Relaxed structures: InGaPSb

A uniaxial stress strained InGaPSb along [0001]. Positive strain is tensile. Indices refer to the conventional cell of the ordered crystal (R3m). The atoms and the rest of the lattice relaxed, so that the only stress is the imposed one.

InGaPSb (R3m), relaxed in r2SCAN (our DFT code):
{"group": "R3m", "cell": {"a": 4.253, "c": 41.966}, "sites": [["Ga", "3a", 0, 0, 0.0024], ["Ga", "3a", 0, 0, 0.7543], ["In", "3a", 0, 0, 0.2445], ["In", "3a", 0, 0, 0.4978], ["P", "3a", 0, 0, 0.184], ["P", "3a", 0, 0, 0.4365], ["Sb", "3a", 0, 0, 0.6908], ["Sb", "3a", 0, 0, 0.9397]]}

InGaPSb (R3m), relaxed in PBEsol (our DFT code):
{"group": "R3m", "cell": {"a": 4.232, "c": 41.818}, "sites": [["Ga", "3a", 0, 0, 0.2452], ["Ga", "3a", 0, 0, 0.9974], ["In", "3a", 0, 0, 0.5025], ["In", "3a", 0, 0, 0.7559], ["P", "3a", 0, 0, 0.5636], ["P", "3a", 0, 0, 0.8162], ["Sb", "3a", 0, 0, 0.0603], ["Sb", "3a", 0, 0, 0.3088]]}

InGaPSb (R3m), relaxed in r2SCAN+rVV10 (our DFT code):
{"group": "R3m", "cell": {"a": 4.234, "c": 41.805}, "sites": [["Ga", "3a", 0, 0, 0.2457], ["Ga", "3a", 0, 0, 0.9976], ["In", "3a", 0, 0, 0.5023], ["In", "3a", 0, 0, 0.7555], ["P", "3a", 0, 0, 0.5636], ["P", "3a", 0, 0, 0.816], ["Sb", "3a", 0, 0, 0.0602], ["Sb", "3a", 0, 0, 0.3091]]}

InGaPSb (R3m), relaxed in WC (SIESTA):
{"group": "R3m", "cell": {"a": 4.257, "c": 42.031}, "sites": [["Ga", "3a", 0, 0, 0.2452], ["Ga", "3a", 0, 0, 0.9975], ["In", "3a", 0, 0, 0.5025], ["In", "3a", 0, 0, 0.7558], ["P", "3a", 0, 0, 0.5636], ["P", "3a", 0, 0, 0.8163], ["Sb", "3a", 0, 0, 0.0604], ["Sb", "3a", 0, 0, 0.3088]]}

InGaPSb (R3m), +1.2% uniaxial strain along [0001], relaxed in r2SCAN (our DFT code):
{"group": "R3m", "cell": {"a": 4.242, "c": 42.463}, "sites": [["Ga", "3a", 0, 0, 0.0022], ["Ga", "3a", 0, 0, 0.7541], ["In", "3a", 0, 0, 0.2444], ["In", "3a", 0, 0, 0.4976], ["P", "3a", 0, 0, 0.1842], ["P", "3a", 0, 0, 0.4367], ["Sb", "3a", 0, 0, 0.691], ["Sb", "3a", 0, 0, 0.9398]]}

InGaPSb (R3m), +1.2% uniaxial strain along [0001], relaxed in PBEsol (our DFT code):
{"group": "R3m", "cell": {"a": 4.22, "c": 42.319}, "sites": [["Ga", "3a", 0, 0, 0.0024], ["Ga", "3a", 0, 0, 0.7547], ["In", "3a", 0, 0, 0.2439], ["In", "3a", 0, 0, 0.4973], ["P", "3a", 0, 0, 0.184], ["P", "3a", 0, 0, 0.4366], ["Sb", "3a", 0, 0, 0.6913], ["Sb", "3a", 0, 0, 0.9399]]}

InGaPSb (R3m), +1.2% uniaxial strain along [0001], relaxed in r2SCAN+rVV10 (our DFT code):
{"group": "R3m", "cell": {"a": 4.222, "c": 42.312}, "sites": [["Ga", "3a", 0, 0, 0.0022], ["Ga", "3a", 0, 0, 0.7542], ["In", "3a", 0, 0, 0.2443], ["In", "3a", 0, 0, 0.4975], ["P", "3a", 0, 0, 0.1842], ["P", "3a", 0, 0, 0.4366], ["Sb", "3a", 0, 0, 0.6911], ["Sb", "3a", 0, 0, 0.9399]]}

InGaPSb (R3m), +1.2% uniaxial strain along [0001], relaxed in HSE06 (our DFT code):
{"group": "R3m", "cell": {"a": 4.241, "c": 42.461}, "sites": [["Ga", "3a", 0, 0, 0.0021], ["Ga", "3a", 0, 0, 0.7542], ["In", "3a", 0, 0, 0.2443], ["In", "3a", 0, 0, 0.4977], ["P", "3a", 0, 0, 0.1842], ["P", "3a", 0, 0, 0.4369], ["Sb", "3a", 0, 0, 0.691], ["Sb", "3a", 0, 0, 0.9396]]}

InGaPSb (R3m), +1.2% uniaxial strain along [0001], relaxed in WC (SIESTA):
{"group": "R3m", "cell": {"a": 4.245, "c": 42.533}, "sites": [["Ga", "3a", 0, 0, 0.2453], ["Ga", "3a", 0, 0, 0.9976], ["In", "3a", 0, 0, 0.5027], ["In", "3a", 0, 0, 0.756], ["P", "3a", 0, 0, 0.5634], ["P", "3a", 0, 0, 0.816], ["Sb", "3a", 0, 0, 0.0602], ["Sb", "3a", 0, 0, 0.3087]]}

InGaPSb (R3m), +2.4% uniaxial strain along [0001], relaxed in r2SCAN (our DFT code):
{"group": "R3m", "cell": {"a": 4.231, "c": 42.967}, "sites": [["Ga", "3a", 0, 0, 0.246], ["Ga", "3a", 0, 0, 0.9979], ["In", "3a", 0, 0, 0.5026], ["In", "3a", 0, 0, 0.7558], ["P", "3a", 0, 0, 0.5631], ["P", "3a", 0, 0, 0.8156], ["Sb", "3a", 0, 0, 0.0601], ["Sb", "3a", 0, 0, 0.3089]]}

InGaPSb (R3m), +2.4% uniaxial strain along [0001], relaxed in PBEsol (our DFT code):
{"group": "R3m", "cell": {"a": 4.208, "c": 42.821}, "sites": [["Ga", "3a", 0, 0, 0.0022], ["Ga", "3a", 0, 0, 0.7545], ["In", "3a", 0, 0, 0.2437], ["In", "3a", 0, 0, 0.4971], ["P", "3a", 0, 0, 0.1842], ["P", "3a", 0, 0, 0.4368], ["Sb", "3a", 0, 0, 0.6915], ["Sb", "3a", 0, 0, 0.94]]}

InGaPSb (R3m), +2.4% uniaxial strain along [0001], relaxed in r2SCAN+rVV10 (our DFT code):
{"group": "R3m", "cell": {"a": 4.211, "c": 42.814}, "sites": [["Ga", "3a", 0, 0, 0.2459], ["Ga", "3a", 0, 0, 0.9979], ["In", "3a", 0, 0, 0.5027], ["In", "3a", 0, 0, 0.7559], ["P", "3a", 0, 0, 0.5632], ["P", "3a", 0, 0, 0.8156], ["Sb", "3a", 0, 0, 0.06], ["Sb", "3a", 0, 0, 0.3088]]}

InGaPSb (R3m), +2.4% uniaxial strain along [0001], relaxed in HSE06 (our DFT code):
{"group": "R3m", "cell": {"a": 4.231, "c": 42.964}, "sites": [["Ga", "3a", 0, 0, 0.0019], ["Ga", "3a", 0, 0, 0.7541], ["In", "3a", 0, 0, 0.2442], ["In", "3a", 0, 0, 0.4975], ["P", "3a", 0, 0, 0.1844], ["P", "3a", 0, 0, 0.437], ["Sb", "3a", 0, 0, 0.6911], ["Sb", "3a", 0, 0, 0.9397]]}

InGaPSb (R3m), +2.4% uniaxial strain along [0001], relaxed in optB88-vdW (CP2K):
{"group": "R3m", "cell": {"a": 4.302, "c": 43.693}, "sites": [["Ga", "3a", 0, 0, 0.0027], ["Ga", "3a", 0, 0, 0.7551], ["In", "3a", 0, 0, 0.2433], ["In", "3a", 0, 0, 0.4969], ["P", "3a", 0, 0, 0.1838], ["P", "3a", 0, 0, 0.4369], ["Sb", "3a", 0, 0, 0.6917], ["Sb", "3a", 0, 0, 0.9397]]}

InGaPSb (R3m), +2.4% uniaxial strain along [0001], relaxed in WC (SIESTA):
{"group": "R3m", "cell": {"a": 4.234, "c": 43.038}, "sites": [["Ga", "3a", 0, 0, 0.0022], ["Ga", "3a", 0, 0, 0.7545], ["In", "3a", 0, 0, 0.2438], ["In", "3a", 0, 0, 0.4972], ["P", "3a", 0, 0, 0.1842], ["P", "3a", 0, 0, 0.4368], ["Sb", "3a", 0, 0, 0.6915], ["Sb", "3a", 0, 0, 0.9399]]}

InGaPSb (R3m), +3.6% uniaxial strain along [0001], relaxed in r2SCAN (our DFT code):
{"group": "R3m", "cell": {"a": 4.222, "c": 43.47}, "sites": [["Ga", "3a", 0, 0, 0.246], ["Ga", "3a", 0, 0, 0.9981], ["In", "3a", 0, 0, 0.5027], ["In", "3a", 0, 0, 0.756], ["P", "3a", 0, 0, 0.5629], ["P", "3a", 0, 0, 0.8154], ["Sb", "3a", 0, 0, 0.06], ["Sb", "3a", 0, 0, 0.3088]]}

InGaPSb (R3m), +3.6% uniaxial strain along [0001], relaxed in PBEsol (our DFT code):
{"group": "R3m", "cell": {"a": 4.195, "c": 43.323}, "sites": [["Ga", "3a", 0, 0, 0.0021], ["Ga", "3a", 0, 0, 0.7544], ["In", "3a", 0, 0, 0.2434], ["In", "3a", 0, 0, 0.497], ["P", "3a", 0, 0, 0.1843], ["P", "3a", 0, 0, 0.437], ["Sb", "3a", 0, 0, 0.6916], ["Sb", "3a", 0, 0, 0.9402]]}

InGaPSb (R3m), +3.6% uniaxial strain along [0001], relaxed in r2SCAN+rVV10 (our DFT code):
{"group": "R3m", "cell": {"a": 4.201, "c": 43.316}, "sites": [["Ga", "3a", 0, 0, 0.246], ["Ga", "3a", 0, 0, 0.9981], ["In", "3a", 0, 0, 0.5028], ["In", "3a", 0, 0, 0.7561], ["P", "3a", 0, 0, 0.563], ["P", "3a", 0, 0, 0.8155], ["Sb", "3a", 0, 0, 0.0599], ["Sb", "3a", 0, 0, 0.3087]]}

InGaPSb (R3m), +3.6% uniaxial strain along [0001], relaxed in HSE06 (our DFT code):
{"group": "R3m", "cell": {"a": 4.222, "c": 43.468}, "sites": [["Ga", "3a", 0, 0, 0.246], ["Ga", "3a", 0, 0, 0.9982], ["In", "3a", 0, 0, 0.5026], ["In", "3a", 0, 0, 0.7559], ["P", "3a", 0, 0, 0.5628], ["P", "3a", 0, 0, 0.8154], ["Sb", "3a", 0, 0, 0.0602], ["Sb", "3a", 0, 0, 0.3088]]}

InGaPSb (R3m), +3.6% uniaxial strain along [0001], relaxed in WC (SIESTA):
{"group": "R3m", "cell": {"a": 4.222, "c": 43.542}, "sites": [["Ga", "3a", 0, 0, 0.002], ["Ga", "3a", 0, 0, 0.7544], ["In", "3a", 0, 0, 0.2436], ["In", "3a", 0, 0, 0.497], ["P", "3a", 0, 0, 0.1843], ["P", "3a", 0, 0, 0.437], ["Sb", "3a", 0, 0, 0.6916], ["Sb", "3a", 0, 0, 0.94]]}

InGaPSb (R3m), +3.6% uniaxial strain along [0001], other dimensions held, relaxed in r2SCAN (our DFT code):
{"group": "R3m", "cell": {"a": 4.253, "c": 43.47}, "sites": [["Ga", "3a", 0, 0, 0.002], ["Ga", "3a", 0, 0, 0.754], ["In", "3a", 0, 0, 0.2441], ["In", "3a", 0, 0, 0.4974], ["P", "3a", 0, 0, 0.1845], ["P", "3a", 0, 0, 0.4371], ["Sb", "3a", 0, 0, 0.691], ["Sb", "3a", 0, 0, 0.9398]]}

InGaPSb (R3m), +3.6% uniaxial strain along [0001], other dimensions held, relaxed in PBEsol (our DFT code):
{"group": "R3m", "cell": {"a": 4.232, "c": 43.323}, "sites": [["Ga", "3a", 0, 0, 0.2455], ["Ga", "3a", 0, 0, 0.9979], ["In", "3a", 0, 0, 0.5028], ["In", "3a", 0, 0, 0.7564], ["P", "3a", 0, 0, 0.563], ["P", "3a", 0, 0, 0.8157], ["Sb", "3a", 0, 0, 0.0601], ["Sb", "3a", 0, 0, 0.3086]]}

InGaPSb (R3m), +3.6% uniaxial strain along [0001], other dimensions held, relaxed in r2SCAN+rVV10 (our DFT code):
{"group": "R3m", "cell": {"a": 4.233, "c": 43.316}, "sites": [["Ga", "3a", 0, 0, 0.246], ["Ga", "3a", 0, 0, 0.998], ["In", "3a", 0, 0, 0.5026], ["In", "3a", 0, 0, 0.7559], ["P", "3a", 0, 0, 0.563], ["P", "3a", 0, 0, 0.8155], ["Sb", "3a", 0, 0, 0.0601], ["Sb", "3a", 0, 0, 0.3089]]}

InGaPSb (R3m), +3.6% uniaxial strain along [0001], other dimensions held, relaxed in HSE06 (our DFT code):
{"group": "R3m", "cell": {"a": 4.252, "c": 43.468}, "sites": [["Ga", "3a", 0, 0, 0.0018], ["Ga", "3a", 0, 0, 0.754], ["In", "3a", 0, 0, 0.2442], ["In", "3a", 0, 0, 0.4976], ["P", "3a", 0, 0, 0.1846], ["P", "3a", 0, 0, 0.4372], ["Sb", "3a", 0, 0, 0.691], ["Sb", "3a", 0, 0, 0.9396]]}

InGaPSb (R3m), +3.6% uniaxial strain along [0001], other dimensions held, relaxed in WC (SIESTA):
{"group": "R3m", "cell": {"a": 4.257, "c": 43.542}, "sites": [["Ga", "3a", 0, 0, 0.2455], ["Ga", "3a", 0, 0, 0.9979], ["In", "3a", 0, 0, 0.5028], ["In", "3a", 0, 0, 0.7563], ["P", "3a", 0, 0, 0.563], ["P", "3a", 0, 0, 0.8157], ["Sb", "3a", 0, 0, 0.0602], ["Sb", "3a", 0, 0, 0.3086]]}
